Relaxed structures: Cu2In2S3Se

In Cu2In2S3Se, every In atom was replaced by Al or Ga. Each began in the structure of Cu2In2S3Se, and the atoms and the lattice relaxed within its symmetry.

Cu2Ga2S3Se (C2), held on the lattice of Cu2In2S3Se, relaxed in PBEsol (GPAW):
{"group": "C2", "cell": {"a": 12.491, "b": 5.555, "c": 5.553, "beta": 116.31}, "sites": [["Cu", "4c", 0.132, 0.1139, 0.396], ["Ga", "4c", 0.1267, 0.6338, 0.8711], ["S", "2b", 0, 0.8814, 0.5], ["S", "4c", 0.25, 0.8774, 0.2511], ["Se", "2a", 0, 0.3683, 0]]}
